Relaxed structures: PbWS2Te2

In PbWS2Te2, every Pb atom was replaced by Ge or Pt. Each began in the structure of PbWS2Te2, and the atoms and the lattice relaxed within its symmetry.

GeWS2Te2 (P3m1), unstable to distortion according to a learned potential, relaxed in rev-vdW-DF2 (VASP):
{"group": "P3m1", "cell": {"a": 3.424, "c": 13.292}, "sites": [["Ge", "1c", "2/3", "1/3", 0.6232], ["S", "1b", "1/3", "2/3", 0.0167], ["S", "1c", "2/3", "1/3", 0.2368], ["Te", "1a", 0, 0, 0.7817], ["Te", "1b", "1/3", "2/3", 0.4649], ["W", "1a", 0, 0, 0.1266]]}
